Relaxed structures: Pd

In pure Pd, every Pd atom was replaced by Co, Ru, Rh or Ir. Each began in the structure of Pd, and the atoms and the lattice relaxed within its symmetry.

Pd (Fm-3m), relaxed in LDA (VASP):
{"group": "Fm-3m", "cell": {"a": 3.843}, "sites": [["Pd", "4a", 0, 0, 0]]}

Ru (Fm-3m), relaxed in LDA (VASP):
{"group": "Fm-3m", "cell": {"a": 3.75}, "sites": [["Ru", "4a", 0, 0, 0]]}

Rh (Fm-3m), relaxed in LDA (VASP):
{"group": "Fm-3m", "cell": {"a": 3.757}, "sites": [["Rh", "4a", 0, 0, 0]]}

Ir (Fm-3m), relaxed in LDA (VASP):
{"group": "Fm-3m", "cell": {"a": 3.824}, "sites": [["Ir", "4a", 0, 0, 0]]}
